Computed properties of Zn2GeSiP4 (I-42m)

Zn2GeSiP4 was modelled from Zn2GeSiAs4 (I-42m) by replacing As by P.

The geometry is from r2SCAN (our DFT code, 500 eV cutoff) under symmetry constraints. Values from the hybrid HSE06 (our DFT code) follow a separate relaxation.

Computing times, on virtual CPUs of a shared AMD EPYC server
Method | k-points | One run
r2SCAN (our DFT code) | 9×9×9 | 77 s on 1 CPU
r2SCAN+SOC (our DFT code) | 9×9×9 | 84 s on 2 CPUs
TM (VASP) | 9×9×9 | not given
HISS+SOC (our DFT code) | 5×5×5 | 2.1 min on 8 CPUs
HSE06 (our DFT code) | 9×9×9 | 78 s on 12 CPUs
One run is the wall time to compute the 8-atom cell from scratch, at fixed geometry with those k-points, plus any analysis of its bands, orbitals and charges, which differs between methods.

The formation energy's elemental references include orthorhombic P. For the thermal conductivity, force constants were fitted to randomly displaced supercells, with k-meshes of their own, for the phonons' Boltzmann equation with three-phonon, four-phonon and isotope scattering. The crystal is perfect, ordered and at its 0 K volume, and conduction and scattering by electrons are left out. With r2SCAN or PBEsol, half of about 90 measured crystals came within a fifth and nine in ten within a factor of 2, not counting the softest and most anharmonic, for which no value is given. A random alloy can conduct several times less than an ordered one, and tens of times less if its masses differ widely. A learned potential lacks long-range dipole forces, and is typically 10 to 25% from DFT.

Property | r2SCAN | HSE06
Band gap (eV) | 0.70 | 1.18
Formation energy (eV/atom) | −0.309 | −0.295
Volume per atom (Å³) | 19.35 | 19.54
Mean lattice thermal conductivity at 300 K (W/(m K)) | 35.8 | n/a

In r2SCAN the gap is indirect; the valence edge is mainly P p; the conduction edge is mainly P p, Ge s and P s. The hybrid HISS+SOC in our DFT code disagrees on the band gap, giving 1.52 eV. PBEsol in our DFT code disagrees on the band gap, giving 0.37 eV.

At 0 K, r2SCAN finds no imaginary vibration at the zone centre.

The crystal is tetragonal (I-42m). Its primitive cell in extended XYZ format, in Å:
8
Lattice="-2.6602 2.6602 5.4695 2.6602 -2.6602 5.4695 2.6602 2.6602 -5.4695" pbc="T T T"
Si 0 0 5.469
Zn 2.66 0 2.735
Zn 0 2.66 2.735
Ge 0 0 0
P 1.293 -1.293 4.115
P 1.367 1.367 1.355
P -1.293 1.293 4.115
P 1.293 1.293 6.824